Relaxed structures: HfNb2V3N6

In HfNb2V3N6, one Nb atom in 8 (site 2 of 2) was replaced by Zr, Mo or Sb. All runs used one cell of 48 atoms, in which the atoms and the lattice relaxed.

HfNb2V3N6 (P3m1), relaxed in r2SCAN:
{"group": "P3m1", "cell": {"a": 2.904, "c": 16.046}, "sites": [["Hf", "1a", 0, 0, 0.0929], ["N", "1b", "1/3", "2/3", 0.0018], ["N", "1b", "1/3", "2/3", 0.1827], ["N", "1b", "1/3", "2/3", 0.3384], ["N", "1b", "1/3", "2/3", 0.4957], ["N", "1b", "1/3", "2/3", 0.6532], ["N", "1b", "1/3", "2/3", 0.8286], ["Nb", "1a", 0, 0, 0.7404], ["Nb", "1c", "2/3", "1/3", 0.9166], ["V", "1a", 0, 0, 0.4169], ["V", "1c", "2/3", "1/3", 0.259], ["V", "1c", "2/3", "1/3", 0.574]]}

HfNb2V3N6 (P3m1), relaxed in PBEsol:
{"group": "P3m1", "cell": {"a": 2.891, "c": 15.873}, "sites": [["Hf", "1a", 0, 0, 0.093], ["N", "1b", "1/3", "2/3", 0.0013], ["N", "1b", "1/3", "2/3", 0.1834], ["N", "1b", "1/3", "2/3", 0.339], ["N", "1b", "1/3", "2/3", 0.4957], ["N", "1b", "1/3", "2/3", 0.6528], ["N", "1b", "1/3", "2/3", 0.8281], ["Nb", "1a", 0, 0, 0.74], ["Nb", "1c", "2/3", "1/3", 0.9162], ["V", "1a", 0, 0, 0.4172], ["V", "1c", "2/3", "1/3", 0.2595], ["V", "1c", "2/3", "1/3", 0.5738]]}

HfNb2V3N6 (P3m1), relaxed in r2SCAN+rVV10:
{"group": "P3m1", "cell": {"a": 2.898, "c": 16.021}, "sites": [["Hf", "1a", 0, 0, 0.0929], ["N", "1b", "1/3", "2/3", 0.0018], ["N", "1b", "1/3", "2/3", 0.1828], ["N", "1b", "1/3", "2/3", 0.3384], ["N", "1b", "1/3", "2/3", 0.4956], ["N", "1b", "1/3", "2/3", 0.6531], ["N", "1b", "1/3", "2/3", 0.8286], ["Nb", "1a", 0, 0, 0.7404], ["Nb", "1c", "2/3", "1/3", 0.9166], ["V", "1a", 0, 0, 0.4168], ["V", "1c", "2/3", "1/3", 0.259], ["V", "1c", "2/3", "1/3", 0.5739]]}

HfNb2V3N6 (P3m1), relaxed in HSE06:
{"group": "P3m1", "cell": {"a": 2.882, "c": 15.979}, "sites": [["Hf", "1a", 0, 0, 0.0923], ["N", "1b", "1/3", "2/3", 0.0011], ["N", "1b", "1/3", "2/3", 0.1829], ["N", "1b", "1/3", "2/3", 0.338], ["N", "1b", "1/3", "2/3", 0.4959], ["N", "1b", "1/3", "2/3", 0.6535], ["N", "1b", "1/3", "2/3", 0.8288], ["Nb", "1a", 0, 0, 0.7408], ["Nb", "1c", "2/3", "1/3", 0.9165], ["V", "1a", 0, 0, 0.417], ["V", "1c", "2/3", "1/3", 0.2587], ["V", "1c", "2/3", "1/3", 0.5744]]}

HfNb2V3N6 (P3m1), relaxed in HSEsol:
{"group": "P3m1", "cell": {"a": 2.864, "c": 15.887}, "sites": [["Hf", "1a", 0, 0, 0.0926], ["N", "1b", "1/3", "2/3", 0.0013], ["N", "1b", "1/3", "2/3", 0.1833], ["N", "1b", "1/3", "2/3", 0.3382], ["N", "1b", "1/3", "2/3", 0.4957], ["N", "1b", "1/3", "2/3", 0.6531], ["N", "1b", "1/3", "2/3", 0.8287], ["Nb", "1a", 0, 0, 0.7406], ["Nb", "1c", "2/3", "1/3", 0.9165], ["V", "1a", 0, 0, 0.4169], ["V", "1c", "2/3", "1/3", 0.2589], ["V", "1c", "2/3", "1/3", 0.5742]]}

Zr substituting for Nb (site 2 of 2) in HfNb2V3N6 (P3m1), 1 in 8, relaxed in r2SCAN:
{"group": "P3m1", "cell": {"a": 5.827, "c": 16.035}, "sites": [["Hf", "1c", "2/3", "1/3", 0.9072], ["Hf", "3d", 0.1666, 0.3332, 0.9075], ["N", "1b", "1/3", "2/3", 0.1714], ["N", "1b", "1/3", "2/3", 0.3468], ["N", "1b", "1/3", "2/3", 0.5043], ["N", "1b", "1/3", "2/3", 0.6617], ["N", "1b", "1/3", "2/3", 0.8175], ["N", "1b", "1/3", "2/3", 0.9975], ["N", "3d", 0.3325, 0.1663, 0.3471], ["N", "3d", 0.3326, 0.1663, 0.8172], ["N", "3d", 0.3333, 0.1667, 0.6616], ["N", "3d", 0.3334, 0.1667, 0.5044], ["N", "3d", 0.3372, 0.1686, 0.9963], ["N", "3d", 0.3391, 0.1696, 0.1734], ["Nb", "1c", "2/3", "1/3", 0.2602], ["Nb", "3d", 0.0007, 0.5003, 0.0828], ["Nb", "3d", 0.1667, 0.3335, 0.2594], ["V", "1a", 0, 0, 0.4262], ["V", "1a", 0, 0, 0.7407], ["V", "1c", "2/3", "1/3", 0.5832], ["V", "3d", 0.0002, 0.5001, 0.741], ["V", "3d", 0.0002, 0.5001, 0.4261], ["V", "3d", 0.1667, 0.3333, 0.5831], ["Zr", "1a", 0, 0, 0.0838]]}

Zr substituting for Nb (site 2 of 2) in HfNb2V3N6 (P3m1), 1 in 8, relaxed in PBEsol:
{"group": "P3m1", "cell": {"a": 5.801, "c": 15.862}, "sites": [["Hf", "1c", "2/3", "1/3", 0.9069], ["Hf", "3d", 0.1666, 0.3332, 0.9074], ["N", "1b", "1/3", "2/3", 0.172], ["N", "1b", "1/3", "2/3", 0.3472], ["N", "1b", "1/3", "2/3", 0.5043], ["N", "1b", "1/3", "2/3", 0.6611], ["N", "1b", "1/3", "2/3", 0.8166], ["N", "1b", "1/3", "2/3", 0.9982], ["N", "3d", 0.3323, 0.1662, 0.3475], ["N", "3d", 0.3325, 0.1663, 0.8164], ["N", "3d", 0.3333, 0.1667, 0.661], ["N", "3d", 0.3334, 0.1667, 0.5044], ["N", "3d", 0.3376, 0.1688, 0.9969], ["N", "3d", 0.3394, 0.1697, 0.1739], ["Nb", "1c", "2/3", "1/3", 0.2609], ["Nb", "3d", 0.0003, 0.5001, 0.0833], ["Nb", "3d", 0.1667, 0.3335, 0.2599], ["V", "1a", 0, 0, 0.4263], ["V", "1a", 0, 0, 0.7401], ["V", "1c", "2/3", "1/3", 0.5828], ["V", "3d", 0.0002, 0.5001, 0.4263], ["V", "3d", 0.0002, 0.5001, 0.7403], ["V", "3d", 0.1667, 0.3334, 0.5827], ["Zr", "1a", 0, 0, 0.0843]]}

Zr substituting for Nb (site 2 of 2) in HfNb2V3N6 (P3m1), 1 in 8, relaxed in r2SCAN+rVV10:
{"group": "P3m1", "cell": {"a": 5.815, "c": 16.007}, "sites": [["Hf", "1c", "2/3", "1/3", 0.9072], ["Hf", "3d", 0.1666, 0.3332, 0.9075], ["N", "1b", "1/3", "2/3", 0.1714], ["N", "1b", "1/3", "2/3", 0.347], ["N", "1b", "1/3", "2/3", 0.5043], ["N", "1b", "1/3", "2/3", 0.6617], ["N", "1b", "1/3", "2/3", 0.8174], ["N", "1b", "1/3", "2/3", 0.9975], ["N", "3d", 0.3325, 0.1663, 0.3472], ["N", "3d", 0.3326, 0.1663, 0.8171], ["N", "3d", 0.3333, 0.1667, 0.6616], ["N", "3d", 0.3334, 0.1667, 0.5044], ["N", "3d", 0.3372, 0.1686, 0.9962], ["N", "3d", 0.3391, 0.1696, 0.1734], ["Nb", "1c", "2/3", "1/3", 0.2602], ["Nb", "3d", 0.0007, 0.5003, 0.0827], ["Nb", "3d", 0.1667, 0.3334, 0.2594], ["V", "1a", 0, 0, 0.4262], ["V", "1a", 0, 0, 0.7407], ["V", "1c", "2/3", "1/3", 0.5832], ["V", "3d", 0.0002, 0.5001, 0.7409], ["V", "3d", 0.0002, 0.5001, 0.4261], ["V", "3d", 0.1667, 0.3333, 0.5831], ["Zr", "1a", 0, 0, 0.0838]]}

Zr substituting for Nb (site 2 of 2) in HfNb2V3N6 (P3m1), 1 in 8, relaxed in HSE06:
{"group": "P3m1", "cell": {"a": 5.784, "c": 15.972}, "sites": [["Hf", "1c", "2/3", "1/3", 0.9078], ["Hf", "3d", 0.1666, 0.3332, 0.9081], ["N", "1b", "1/3", "2/3", 0.1711], ["N", "1b", "1/3", "2/3", 0.3465], ["N", "1b", "1/3", "2/3", 0.5041], ["N", "1b", "1/3", "2/3", 0.662], ["N", "1b", "1/3", "2/3", 0.8172], ["N", "1b", "1/3", "2/3", 0.9982], ["N", "3d", 0.3324, 0.1662, 0.3468], ["N", "3d", 0.3325, 0.1663, 0.817], ["N", "3d", 0.3333, 0.1667, 0.6619], ["N", "3d", 0.3334, 0.1667, 0.5042], ["N", "3d", 0.337, 0.1685, 0.9969], ["N", "3d", 0.3394, 0.1697, 0.1733], ["Nb", "1c", "2/3", "1/3", 0.2598], ["Nb", "3d", 0.0008, 0.5004, 0.0829], ["Nb", "3d", 0.1667, 0.3335, 0.259], ["V", "1a", 0, 0, 0.4256], ["V", "1a", 0, 0, 0.741], ["V", "1c", "2/3", "1/3", 0.5831], ["V", "3d", 0.0002, 0.5001, 0.7413], ["V", "3d", 0.0002, 0.5001, 0.4256], ["V", "3d", 0.1667, 0.3333, 0.583], ["Zr", "1a", 0, 0, 0.0842]]}

Mo substituting for Nb (site 2 of 2) in HfNb2V3N6 (P3m1), 1 in 8, relaxed in r2SCAN:
{"group": "P3m1", "cell": {"a": 5.792, "c": 16.074}, "sites": [["Hf", "1c", "2/3", "1/3", 0.9065], ["Hf", "3d", 0.1667, 0.3335, 0.9066], ["Mo", "1a", 0, 0, 0.0836], ["N", "1b", "1/3", "2/3", 0.1712], ["N", "1b", "1/3", "2/3", 0.347], ["N", "1b", "1/3", "2/3", 0.5044], ["N", "1b", "1/3", "2/3", 0.6615], ["N", "1b", "1/3", "2/3", 0.8169], ["N", "1b", "1/3", "2/3", 0.9989], ["N", "3d", 0.3303, 0.1651, 0.1702], ["N", "3d", 0.3313, 0.1657, 0.9996], ["N", "3d", 0.3333, 0.1666, 0.6615], ["N", "3d", 0.3333, 0.1667, 0.5043], ["N", "3d", 0.3336, 0.1668, 0.3469], ["N", "3d", 0.3336, 0.1668, 0.8171], ["Nb", "1c", "2/3", "1/3", 0.2597], ["Nb", "3d", 0.1668, 0.3335, 0.2598], ["Nb", "3d", 0.5007, 0.0015, 0.0839], ["V", "1a", 0, 0, 0.4261], ["V", "1a", 0, 0, 0.741], ["V", "1c", "2/3", "1/3", 0.5832], ["V", "3d", 0.1667, 0.3333, 0.5832], ["V", "3d", 0.5, 0.0001, 0.4262], ["V", "3d", 0.5, 0.0001, 0.7407]]}

Mo substituting for Nb (site 2 of 2) in HfNb2V3N6 (P3m1), 1 in 8, relaxed in PBEsol:
{"group": "P3m1", "cell": {"a": 5.768, "c": 15.899}, "sites": [["Hf", "1c", "2/3", "1/3", 0.9066], ["Hf", "3d", 0.1667, 0.3335, 0.9065], ["Mo", "1a", 0, 0, 0.0839], ["N", "1b", "1/3", "2/3", 0.1718], ["N", "1b", "1/3", "2/3", 0.3474], ["N", "1b", "1/3", "2/3", 0.5044], ["N", "1b", "1/3", "2/3", 0.6609], ["N", "1b", "1/3", "2/3", 0.8162], ["N", "1b", "1/3", "2/3", 0.9992], ["N", "3d", 0.3296, 0.1648, 0.1709], ["N", "3d", 0.3308, 0.1654, 0], ["N", "3d", 0.3332, 0.1666, 0.6609], ["N", "3d", 0.3333, 0.1667, 0.5043], ["N", "3d", 0.3337, 0.1669, 0.8164], ["N", "3d", 0.3338, 0.1669, 0.3472], ["Nb", "1c", "2/3", "1/3", 0.2599], ["Nb", "3d", 0.1668, 0.3335, 0.2602], ["Nb", "3d", 0.5005, 0.001, 0.0843], ["V", "1a", 0, 0, 0.4261], ["V", "1a", 0, 0, 0.7405], ["V", "1c", "2/3", "1/3", 0.5829], ["V", "3d", 0.1667, 0.3333, 0.5829], ["V", "3d", 0.5, 0.0001, 0.4262], ["V", "3d", 0.5001, 0.0001, 0.7403]]}

Mo substituting for Nb (site 2 of 2) in HfNb2V3N6 (P3m1), 1 in 8, relaxed in r2SCAN+rVV10:
{"group": "P3m1", "cell": {"a": 5.78, "c": 16.047}, "sites": [["Hf", "1c", "2/3", "1/3", 0.9066], ["Hf", "3d", 0.1667, 0.3335, 0.9066], ["Mo", "1a", 0, 0, 0.0836], ["N", "1b", "1/3", "2/3", 0.1712], ["N", "1b", "1/3", "2/3", 0.3472], ["N", "1b", "1/3", "2/3", 0.5044], ["N", "1b", "1/3", "2/3", 0.6615], ["N", "1b", "1/3", "2/3", 0.8168], ["N", "1b", "1/3", "2/3", 0.9988], ["N", "3d", 0.3302, 0.1651, 0.1703], ["N", "3d", 0.3313, 0.1656, 0.9995], ["N", "3d", 0.3333, 0.1666, 0.6615], ["N", "3d", 0.3333, 0.1667, 0.5043], ["N", "3d", 0.3336, 0.1668, 0.347], ["N", "3d", 0.3337, 0.1668, 0.817], ["Nb", "1c", "2/3", "1/3", 0.2597], ["Nb", "3d", 0.1668, 0.3335, 0.2599], ["Nb", "3d", 0.5007, 0.0014, 0.0838], ["V", "1a", 0, 0, 0.4261], ["V", "1a", 0, 0, 0.741], ["V", "1c", "2/3", "1/3", 0.5832], ["V", "3d", 0.1667, 0.3333, 0.5832], ["V", "3d", 0.5, 0.0001, 0.4262], ["V", "3d", 0.5001, 0.0001, 0.7407]]}

Mo substituting for Nb (site 2 of 2) in HfNb2V3N6 (P3m1), 1 in 8, relaxed in HSE06:
{"group": "P3m1", "cell": {"a": 5.749, "c": 16.014}, "sites": [["Hf", "1c", "2/3", "1/3", 0.9069], ["Hf", "3d", 0.1667, 0.3334, 0.907], ["Mo", "1a", 0, 0, 0.0837], ["N", "1b", "1/3", "2/3", 0.1711], ["N", "1b", "1/3", "2/3", 0.3467], ["N", "1b", "1/3", "2/3", 0.5042], ["N", "1b", "1/3", "2/3", 0.6617], ["N", "1b", "1/3", "2/3", 0.8166], ["N", "1b", "1/3", "2/3", 0.9996], ["N", "3d", 0.3302, 0.1651, 0.17], ["N", "3d", 0.3316, 0.1658, 0.0004], ["N", "3d", 0.3333, 0.1667, 0.5041], ["N", "3d", 0.3333, 0.1667, 0.6618], ["N", "3d", 0.3336, 0.1668, 0.3465], ["N", "3d", 0.3337, 0.1668, 0.8167], ["Nb", "1c", "2/3", "1/3", 0.2594], ["Nb", "3d", 0.1668, 0.3336, 0.2596], ["Nb", "3d", 0.5008, 0.0017, 0.0841], ["V", "1a", 0, 0, 0.4257], ["V", "1a", 0, 0, 0.7412], ["V", "1c", "2/3", "1/3", 0.583], ["V", "3d", 0.1667, 0.3333, 0.5831], ["V", "3d", 0.5, 0, 0.4257], ["V", "3d", 0.5001, 0.0001, 0.741]]}

Sb substituting for Nb (site 2 of 2) in HfNb2V3N6 (P3m1), 1 in 8, relaxed in r2SCAN:
{"group": "P3m1", "cell": {"a": 5.819, "c": 16.179}, "sites": [["Hf", "1c", "2/3", "1/3", 0.9012], ["Hf", "3d", 0.1668, 0.3337, 0.9052], ["N", "1b", "1/3", "2/3", 0.1715], ["N", "1b", "1/3", "2/3", 0.3485], ["N", "1b", "1/3", "2/3", 0.5049], ["N", "1b", "1/3", "2/3", 0.6611], ["N", "1b", "1/3", "2/3", 0.8157], ["N", "1b", "1/3", "2/3", 0.9979], ["N", "3d", 0.3302, 0.1651, 0.8148], ["N", "3d", 0.3303, 0.1651, 0.3496], ["N", "3d", 0.3335, 0.1668, 0.5052], ["N", "3d", 0.3336, 0.1668, 0.6608], ["N", "3d", 0.3463, 0.1732, 0.9917], ["N", "3d", 0.3497, 0.1748, 0.1782], ["Nb", "1c", "2/3", "1/3", 0.2653], ["Nb", "3d", 0.1669, 0.3338, 0.2615], ["Nb", "3d", 0.5001, 0.0002, 0.0834], ["Sb", "1a", 0, 0, 0.0826], ["V", "1a", 0, 0, 0.4275], ["V", "1a", 0, 0, 0.7393], ["V", "1c", "2/3", "1/3", 0.5832], ["V", "3d", 0.0004, 0.5002, 0.7396], ["V", "3d", 0.0005, 0.5002, 0.4274], ["V", "3d", 0.1667, 0.3334, 0.5831]]}

Sb substituting for Nb (site 2 of 2) in HfNb2V3N6 (P3m1), 1 in 8, relaxed in PBEsol:
{"group": "P3m1", "cell": {"a": 5.798, "c": 15.999}, "sites": [["Hf", "1c", "2/3", "1/3", 0.9007], ["Hf", "3d", 0.1669, 0.3337, 0.9051], ["N", "1b", "1/3", "2/3", 0.1723], ["N", "1b", "1/3", "2/3", 0.3486], ["N", "1b", "1/3", "2/3", 0.5049], ["N", "1b", "1/3", "2/3", 0.6604], ["N", "1b", "1/3", "2/3", 0.815], ["N", "1b", "1/3", "2/3", 0.9982], ["N", "3d", 0.3294, 0.1647, 0.35], ["N", "3d", 0.3297, 0.1649, 0.814], ["N", "3d", 0.3337, 0.1668, 0.5052], ["N", "3d", 0.3337, 0.1669, 0.6602], ["N", "3d", 0.348, 0.174, 0.9921], ["N", "3d", 0.3513, 0.1757, 0.1789], ["Nb", "1c", "2/3", "1/3", 0.2664], ["Nb", "3d", 0.1669, 0.3338, 0.2618], ["Nb", "3d", 0.5002, 0.0004, 0.0837], ["Sb", "1a", 0, 0, 0.0828], ["V", "1a", 0, 0, 0.4278], ["V", "1a", 0, 0, 0.7386], ["V", "1c", "2/3", "1/3", 0.5828], ["V", "3d", 0.0005, 0.5002, 0.7391], ["V", "3d", 0.0005, 0.5003, 0.4275], ["V", "3d", 0.1667, 0.3335, 0.5828]]}

Sb substituting for Nb (site 2 of 2) in HfNb2V3N6 (P3m1), 1 in 8, relaxed in r2SCAN+rVV10:
{"group": "P3m1", "cell": {"a": 5.806, "c": 16.152}, "sites": [["Hf", "1c", "2/3", "1/3", 0.9012], ["Hf", "3d", 0.1669, 0.3337, 0.9051], ["N", "1b", "1/3", "2/3", 0.1715], ["N", "1b", "1/3", "2/3", 0.3486], ["N", "1b", "1/3", "2/3", 0.505], ["N", "1b", "1/3", "2/3", 0.6611], ["N", "1b", "1/3", "2/3", 0.8156], ["N", "1b", "1/3", "2/3", 0.9978], ["N", "3d", 0.3302, 0.1651, 0.8147], ["N", "3d", 0.3303, 0.1651, 0.3497], ["N", "3d", 0.3335, 0.1668, 0.5052], ["N", "3d", 0.3336, 0.1668, 0.6608], ["N", "3d", 0.3461, 0.173, 0.9917], ["N", "3d", 0.3493, 0.1747, 0.1781], ["Nb", "1c", "2/3", "1/3", 0.2653], ["Nb", "3d", 0.1669, 0.3338, 0.2615], ["Nb", "3d", 0.5, 0.0001, 0.0834], ["Sb", "1a", 0, 0, 0.0825], ["V", "1a", 0, 0, 0.4276], ["V", "1a", 0, 0, 0.7392], ["V", "1c", "2/3", "1/3", 0.5832], ["V", "3d", 0.0004, 0.5002, 0.7396], ["V", "3d", 0.0005, 0.5002, 0.4274], ["V", "3d", 0.1667, 0.3334, 0.5832]]}

Sb substituting for Nb (site 2 of 2) in HfNb2V3N6 (P3m1), 1 in 8, relaxed in HSE06:
{"group": "P3m1", "cell": {"a": 5.775, "c": 16.118}, "sites": [["Hf", "1c", "2/3", "1/3", 0.9011], ["Hf", "3d", 0.1667, 0.3334, 0.9058], ["N", "1b", "1/3", "2/3", 0.1711], ["N", "1b", "1/3", "2/3", 0.3481], ["N", "1b", "1/3", "2/3", 0.5048], ["N", "1b", "1/3", "2/3", 0.6616], ["N", "1b", "1/3", "2/3", 0.8155], ["N", "1b", "1/3", "2/3", 0.9984], ["N", "3d", 0.3298, 0.1649, 0.8145], ["N", "3d", 0.3303, 0.1651, 0.3494], ["N", "3d", 0.3334, 0.1667, 0.505], ["N", "3d", 0.3337, 0.1668, 0.6612], ["N", "3d", 0.3467, 0.1733, 0.9921], ["N", "3d", 0.3501, 0.175, 0.1776], ["Nb", "1c", "2/3", "1/3", 0.2649], ["Nb", "3d", 0, 0.5, 0.0834], ["Nb", "3d", 0.167, 0.334, 0.2611], ["Sb", "1a", 0, 0, 0.0843], ["V", "1a", 0, 0, 0.4271], ["V", "1a", 0, 0, 0.7396], ["V", "1c", "2/3", "1/3", 0.5831], ["V", "3d", 0.0005, 0.5003, 0.427], ["V", "3d", 0.0006, 0.5003, 0.74], ["V", "3d", 0.1667, 0.3334, 0.5832]]}

Sb substituting for Nb (site 2 of 2) in HfNb2V3N6 (P3m1), 1 in 8, relaxed in HSEsol:
{"group": "P3m1", "cell": {"a": 5.735, "c": 16.021}, "sites": [["Hf", "1c", "2/3", "1/3", 0.9011], ["Hf", "3d", 0.1668, 0.3335, 0.9055], ["N", "1b", "1/3", "2/3", 0.1713], ["N", "1b", "1/3", "2/3", 0.3485], ["N", "1b", "1/3", "2/3", 0.5049], ["N", "1b", "1/3", "2/3", 0.6614], ["N", "1b", "1/3", "2/3", 0.8151], ["N", "1b", "1/3", "2/3", 0.9983], ["N", "3d", 0.3299, 0.1649, 0.8141], ["N", "3d", 0.3302, 0.1651, 0.3498], ["N", "3d", 0.3334, 0.1667, 0.5051], ["N", "3d", 0.3336, 0.1668, 0.6611], ["N", "3d", 0.3461, 0.1731, 0.9922], ["N", "3d", 0.3495, 0.1747, 0.1776], ["Nb", "1c", "2/3", "1/3", 0.2651], ["Nb", "3d", 0.0002, 0.5001, 0.0834], ["Nb", "3d", 0.1669, 0.3339, 0.2613], ["Sb", "1a", 0, 0, 0.084], ["V", "1a", 0, 0, 0.4273], ["V", "1a", 0, 0, 0.7394], ["V", "1c", "2/3", "1/3", 0.5831], ["V", "3d", 0.0004, 0.5002, 0.7397], ["V", "3d", 0.0005, 0.5002, 0.4272], ["V", "3d", 0.1667, 0.3334, 0.5832]]}
